Relaxed structures: Th2CeO6

One point defect at a time was put into Th2CeO6: Ce vacancy; Th vacancy. The perfect cell has 36 atoms. Its lattice was held, and the atoms relaxed.

Th2CeO6 (Immm), relaxed in PBEsol:
{"group": "Immm", "cell": {"a": 3.897, "b": 5.506, "c": 11.674}, "sites": [["Ce", "2b", 0, 0.5, 0.5], ["O", "4g", 0, 0.2455, 0], ["O", "8l", 0, 0.2523, 0.3353], ["Th", "4j", 0, 0.5, 0.1657]]}

A neutral Ce vacancy in Th2CeO6 (Immm), 36-atom cell, spin-polarized, relaxed in PBEsol:
{"group": "Fmmm", "cell": {"a": 7.795, "b": 11.012, "c": 23.349}, "sites": [["Ce", "4a", 0, 0, 0], ["Ce", "8f", 0.25, 0.25, 0.25], ["O", "16m", 0, 0.1226, 0.0848], ["O", "16m", 0, 0.1277, 0.2507], ["O", "16m", 0, 0.132, 0.4124], ["O", "16o", 0.2282, 0.1289, 0], ["O", "32p", 0.2481, 0.1259, 0.1687], ["Th", "8i", 0, 0, 0.1682], ["Th", "8i", 0, 0, 0.3339], ["Th", "16j", 0.25, 0.25, 0.0828]]}

A neutral Th vacancy in Th2CeO6 (Immm), 36-atom cell, spin-polarized, relaxed in PBEsol:
{"group": "Fmm2", "cell": {"a": 7.795, "b": 11.012, "c": 23.349}, "sites": [["Ce", "4a", 0, 0, 0.5016], ["Ce", "4a", 0, 0, 0.9992], ["Ce", "8b", 0.25, 0.25, 0.2493], ["O", "8c", 0, 0.122, 0.0816], ["O", "8c", 0, 0.1239, 0.9163], ["O", "8c", 0, 0.1243, 0.4183], ["O", "8c", 0, 0.1245, 0.2518], ["O", "8c", 0, 0.1308, 0.5763], ["O", "8c", 0, 0.1376, 0.7538], ["O", "16e", 0.2316, 0.1331, 0.1683], ["O", "16e", 0.2458, 0.1227, 0.9994], ["O", "16e", 0.2487, 0.1255, 0.3331], ["Th", "4a", 0, 0, 0.1673], ["Th", "4a", 0, 0, 0.3341], ["Th", "4a", 0, 0, 0.831], ["Th", "8b", 0.25, 0.25, 0.0834], ["Th", "8b", 0.25, 0.25, 0.4172]]}
